Magnetic moments of SmMn6Ge6 (P6/mmm)

The starting structure is Materials Project mp-1104498.

Method
VASP relaxed the atoms and the lattice in PBE, with PBE PAW potentials (Mn_pv, Ge_d, Sm_3), a 520 eV cutoff, Gaussian smearing of 0.1 eV and 6×6×2 k-points along the computed cell's own vectors. The spins are collinear and spin–orbit coupling is left out, so no moment has an orbital part. An atom's moment is the part within a sphere round it, so the atoms' moments needn't add up to the cell's. In a test, such moments on V to Ni lay typically 0.2 to 0.4 μB from measured ordered moments. In a test, a search of spin orders like the one below ended with antiparallel spins for three in four known antiferromagnets, and with parallel ones for seven in eight ferromagnets.

Computing times, on virtual CPUs of a shared server
Method | k-points | Work | Runs | Total CPU time
PBE (VASP) | 6×6×2 | 1 cell of 26 atoms, relaxed | 7 | 5.5 h
A total includes any relaxation, mostly from another method's geometry, and further runs for band edges, spin states, other properties or references, whose cells and meshes can differ.

The 4f electrons of Sm are frozen in the core, as in Sm³⁺, so no computed moment includes theirs. By Hund's rules the free ion has 0.71 μB, from spin and orbit together, and a crystal's field can lower that. The PBE formation energy is against the pure elements, each relaxed by the same method, and has no fitted corrections. In a test on known compounds, such values lay typically 0.05 eV per atom from measured enthalpies, and over 0.18 in one case of ten. It doesn't show whether the crystal is stable against other compounds.

Structure
The crystal is hexagonal (P6/mmm). Its 26-atom cell in JSON:
{"lattice_angstrom": [[5.2119, 0.0, 0.0], [-2.606, 4.5137, 0.0], [0.0, 0.0, 16.3191]], "species": ["Mn", "Mn", "Mn", "Mn", "Mn", "Mn", "Mn", "Mn", "Mn", "Mn", "Mn", "Mn", "Ge", "Ge", "Ge", "Ge", "Ge", "Ge", "Ge", "Ge", "Ge", "Ge", "Ge", "Ge", "Sm", "Sm"], "fractional": [[0.5, 0.5, 0.3742], [0.5, 0.0, 0.3742], [0.0, 0.5, 0.3742], [0.5, 0.5, 0.1258], [0.5, 0.0, 0.1258], [0.0, 0.5, 0.1258], [0.5, 0.5, 0.8742], [0.5, 0.0, 0.8742], [0.0, 0.5, 0.8742], [0.5, 0.5, 0.6258], [0.5, 0.0, 0.6258], [0.0, 0.5, 0.6258], [0.6667, 0.3333, 0.0], [0.3333, 0.6667, 0.0], [0.6667, 0.3333, 0.25], [0.3333, 0.6667, 0.25], [0.0, 0.0, 0.327], [0.0, 0.0, 0.173], [0.6667, 0.3333, 0.5], [0.3333, 0.6667, 0.5], [0.6667, 0.3333, 0.75], [0.3333, 0.6667, 0.75], [0.0, 0.0, 0.827], [0.0, 0.0, 0.673], [0.0, 0.0, 0.0], [0.0, 0.0, 0.5]]}

Spin moments in μB, without the 4f electrons of Sm, in the same order of atoms:
PBE: 2.13 2.13 2.13 2.13 2.13 2.13 −2.13 −2.13 −2.13 −2.13 −2.13 −2.13 0.00 0.00 −0.12 −0.12 −0.10 −0.10 0.00 0.00 0.12 0.12 0.10 0.10 0.00 0.00

Results
Property | Method and value
Net spin moment of the 26-atom cell, without the 4f electrons of Sm | PBE gives 0.00 μB
Formation energy | PBE gives −0.288 eV/atom
Volume | PBE gives 14.77 Å³ per atom

In PBE the state given has antiparallel spins that cancel, and no gap or one of under 0.1 eV. Its spins started with sizes of 4 μB on Mn. The cell was doubled to hold this order. The crystal was first relaxed from a start with parallel spins, and two other patterns of signs were then tried at that geometry. The lower lay 3 meV per atom of Mn below the first state, so it was relaxed in its turn and is the one given. The first had parallel spins, with a net moment of 23.30 μB for this cell. So small a difference leaves the true order open. The relaxation kept the symmetry of the atoms and their starting spins. Any distortions of under 0.02 Å were then averaged out.